Relaxed structures: CuCd2GaSe4

In CuCd2GaSe4, every Cd atom was replaced by Ca or Zn. Each began in the structure of CuCd2GaSe4, and the atoms and the lattice relaxed within its symmetry.

CuZn2GaSe4 (I-42m), relaxed in PBE (VASP):
{"group": "I-42m", "cell": {"a": 5.712, "c": 11.356}, "sites": [["Cu", "2a", 0, 0, 0], ["Ga", "2b", 0, 0, 0.5], ["Se", "8i", 0.2481, 0.2481, 0.1224], ["Zn", "4d", 0, 0.5, 0.25]]}

CuZn2GaSe4 (I-42m), held on the lattice of CuCd2GaSe4, relaxed in PBE (VASP) (doubtful):
{"group": "I-42m", "cell": {"a": 5.91, "c": 11.966}, "sites": [["Cu", "2a", 0, 0, 0], ["Ga", "2b", 0, 0, 0.5], ["Se", "8i", 0.2495, 0.2495, 0.1221], ["Zn", "4d", 0, 0.5, 0.25]]}
